Relaxed structures: Ti4MoRu3

One point defect at a time was put into Ti4MoRu3: Ru-on-Ti antisite (next to 4 Mo and 4 Ru); Mo vacancy. The perfect cell has 32 atoms. Its lattice was held, and the atoms relaxed.

Ti4MoRu3 (P4/mmm), relaxed in r2SCAN+rVV10:
{"group": "P4/mmm", "cell": {"a": 3.069, "c": 12.42}, "sites": [["Mo", "1c", 0.5, 0.5, 0], ["Ru", "1d", 0.5, 0.5, 0.5], ["Ru", "2h", 0.5, 0.5, 0.255], ["Ti", "2g", 0, 0, 0.1295], ["Ti", "2g", 0, 0, 0.3763]]}

A neutral Ru-on-Ti antisite (next to 4 Mo and 4 Ru) in Ti4MoRu3 (P4/mmm), 32-atom cell, relaxed in r2SCAN:
{"group": "I4mm", "cell": {"a": 6.154, "c": 24.907}, "sites": [["Mo", "8c", 0.2493, 0.2493, 0.001], ["Ru", "2a", 0, 0, 0.0556], ["Ru", "8c", 0.2484, 0.2484, 0.6278], ["Ru", "8c", 0.2495, 0.2495, 0.2501], ["Ru", "8c", 0.2495, 0.2495, 0.373], ["Ti", "2a", 0, 0, 0.1845], ["Ti", "2a", 0, 0, 0.3106], ["Ti", "2a", 0, 0, 0.435], ["Ti", "2a", 0, 0, 0.5656], ["Ti", "2a", 0, 0, 0.689], ["Ti", "2a", 0, 0, 0.8116], ["Ti", "2a", 0, 0, 0.9335], ["Ti", "4b", 0, 0.5, 0.0657], ["Ti", "4b", 0, 0.5, 0.1885], ["Ti", "4b", 0, 0.5, 0.3125], ["Ti", "4b", 0, 0.5, 0.4367]]}

A neutral Ru-on-Ti antisite (next to 4 Mo and 4 Ru) in Ti4MoRu3 (P4/mmm), 32-atom cell, relaxed in PBEsol:
{"group": "I4mm", "cell": {"a": 6.115, "c": 24.69}, "sites": [["Mo", "8c", 0.2498, 0.2498, 0.5009], ["Ru", "2a", 0, 0, 0.056], ["Ru", "8c", 0.2482, 0.2482, 0.6276], ["Ru", "8c", 0.2495, 0.2495, 0.2501], ["Ru", "8c", 0.2495, 0.2495, 0.3732], ["Ti", "2a", 0, 0, 0.1844], ["Ti", "2a", 0, 0, 0.3105], ["Ti", "2a", 0, 0, 0.4351], ["Ti", "2a", 0, 0, 0.5652], ["Ti", "2a", 0, 0, 0.6892], ["Ti", "2a", 0, 0, 0.8118], ["Ti", "2a", 0, 0, 0.9344], ["Ti", "4b", 0, 0.5, 0.0654], ["Ti", "4b", 0, 0.5, 0.1884], ["Ti", "4b", 0, 0.5, 0.3126], ["Ti", "4b", 0, 0.5, 0.4368]]}

A neutral Ru-on-Ti antisite (next to 4 Mo and 4 Ru) in Ti4MoRu3 (P4/mmm), 32-atom cell, relaxed in r2SCAN+rVV10:
{"group": "I4mm", "cell": {"a": 6.138, "c": 24.841}, "sites": [["Mo", "8c", 0.2494, 0.2494, 0.001], ["Ru", "2a", 0, 0, 0.0558], ["Ru", "8c", 0.2484, 0.2484, 0.6278], ["Ru", "8c", 0.2495, 0.2495, 0.2501], ["Ru", "8c", 0.2495, 0.2495, 0.373], ["Ti", "2a", 0, 0, 0.1846], ["Ti", "2a", 0, 0, 0.3106], ["Ti", "2a", 0, 0, 0.435], ["Ti", "2a", 0, 0, 0.5656], ["Ti", "2a", 0, 0, 0.689], ["Ti", "2a", 0, 0, 0.8116], ["Ti", "2a", 0, 0, 0.9336], ["Ti", "4b", 0, 0.5, 0.0657], ["Ti", "4b", 0, 0.5, 0.1885], ["Ti", "4b", 0, 0.5, 0.3125], ["Ti", "4b", 0, 0.5, 0.4367]]}

A neutral Mo vacancy in Ti4MoRu3 (P4/mmm), 32-atom cell, relaxed in r2SCAN:
{"group": "I4/mmm", "cell": {"a": 6.154, "c": 24.907}, "sites": [["Mo", "2a", 0, 0, 0], ["Mo", "4c", 0, 0.5, 0], ["Ru", "4d", 0, 0.5, 0.25], ["Ru", "4e", 0, 0, 0.1263], ["Ru", "4e", 0, 0, 0.2496], ["Ru", "4e", 0, 0, 0.3728], ["Ru", "8g", 0, 0.5, 0.1268], ["Ti", "16m", 0.2489, 0.2489, 0.436], ["Ti", "16m", 0.2499, 0.2499, 0.3121]]}

A neutral Mo vacancy in Ti4MoRu3 (P4/mmm), 32-atom cell, relaxed in PBEsol:
{"group": "I4/mmm", "cell": {"a": 6.115, "c": 24.69}, "sites": [["Mo", "2a", 0, 0, 0], ["Mo", "4c", 0, 0.5, 0], ["Ru", "4d", 0, 0.5, 0.25], ["Ru", "4e", 0, 0, 0.126], ["Ru", "4e", 0, 0, 0.2496], ["Ru", "4e", 0, 0, 0.373], ["Ru", "8g", 0, 0.5, 0.1265], ["Ti", "16m", 0.2486, 0.2486, 0.4364], ["Ti", "16m", 0.2499, 0.2499, 0.3122]]}

A neutral Mo vacancy in Ti4MoRu3 (P4/mmm), 32-atom cell, relaxed in r2SCAN+rVV10:
{"group": "I4/mmm", "cell": {"a": 6.138, "c": 24.841}, "sites": [["Mo", "2a", 0, 0, 0], ["Mo", "4c", 0, 0.5, 0], ["Ru", "4d", 0, 0.5, 0.25], ["Ru", "4e", 0, 0, 0.1263], ["Ru", "4e", 0, 0, 0.2496], ["Ru", "4e", 0, 0, 0.3728], ["Ru", "8g", 0, 0.5, 0.1268], ["Ti", "16m", 0.2487, 0.2487, 0.4361], ["Ti", "16m", 0.2499, 0.2499, 0.3121]]}
